Computed properties of HfNbCrN3 (C2/c)

HfNbCrN3 was modelled from HfNbCrN3 (Imm2; itself made from HfN by substitution) by rearranging the Nb and Hf atoms into a pattern of space group C2/c.

Method
r2SCAN: meta-GGA DFT (our DFT code), gave the structure
HSE06: hybrid DFT (our DFT code), at the r2SCAN geometry
PBEsol: plane-wave DFT (our DFT code), relaxed for itself

Computing times, on virtual CPUs of a shared AMD EPYC server
Method | k-points | One run
r2SCAN (our DFT code) | 7×7×6 | 2 min on 2 CPUs
r2SCAN (VASP) | 7×7×6 | not given
PBEsol (our DFT code) | 7×7×6 | 2 min on 1 CPU
MS-PBEl (VASP) | 7×7×6 | not given
r2SCAN (our DFT code, second run) | 7×7×6 | 95 s on 2 CPUs
HSE06 (our DFT code) | 7×7×6 | 4.4 min on 12 CPUs
HSE12s (our DFT code) | 7×7×6 | 3.3 min on 12 CPUs
PBEsol+DMFT (w2dynamics) | 6×8×8 | not given
One run is the wall time to compute the 12-atom cell from scratch, at fixed geometry with those k-points, plus any analysis of its bands, orbitals and charges, which differs between methods. DMFT's k-points and times are for primitive cells, which can have fewer atoms, and one run covers its bands and all the iterations of its loop.

r2SCAN tends to overstate a metal's moments. HSE06 tends to make a metal's bands too wide and its moments too large, so a GGA is often nearer to measurement. The density of states is a broadened average over interpolated bands, and can be 20% or more from the value at the Fermi level itself. Bulk HfNbCrN3 (C2/c order) was computed with parallel spins. At its relaxed geometry under PBEsol, the lower of two antiparallel starts ends within 15 meV per magnetic atom, so the true order is left open. That test may not hold for r2SCAN, which finds much larger moments.

Properties
Method | Formation energy (eV/atom) | Spin moment per atom (μB) | Volume per atom (Å³) | Density of states within 0.4 eV of E_F (states/eV per atom)
r2SCAN | −1.254 | 0.49 | 10.58 | 0.37
HSE06 | n/a | 0.52 | n/a | 0.21
PBEsol | −1.169 | 0.36 | 10.23 | 0.50

It has no band gap in r2SCAN, and the states at the Fermi level are mainly Nb d and Cr d. It has none in HSE06 or HSE12s either. Dynamical mean-field theory (PBEsol+DMFT in w2dynamics; U = 5.7 eV and J = 0.7 eV on Cr d; U = 3.1 eV and J = 0.48 eV on Nb d; a static U of 6 eV on N p) describes the paramagnet at 600 K. Such results depend on U and J, and some true Mott insulators stay metals. The paramagnet is a bad metal, in which d electrons of Cr scatter too strongly to form quasiparticles, so it has no mass enhancement. It has unscreened d moments of up to 2.6 μB.

Stability
At 0 K, PBEsol finds it unstable, with imaginary vibration at the zone centre (down to 109i cm⁻¹).

Structure
The crystal is monoclinic (C2/c). Its primitive cell in extended XYZ format, in Å:
12
Lattice="-1.5709 -2.2129 -4.6581 1.5709 2.2129 -4.6581 3.0578 -4.3662 0" pbc="T T T"
N 3.044 -2.184 -6.379
N 0.014 -2.183 -6.379
N 3.079 -2.168 -3.16
N -0.021 -2.198 -3.16
N 1.543 -4.366 -4.599
N 1.515 -0.001 -4.599
Cr 0 0 -3.146
Cr 1.529 -2.183 -7.832
Nb 0 0 -0.14
Nb 1.529 -2.183 -1.522
Hf 1.529 -2.183 -4.656
Hf 0 0 -6.322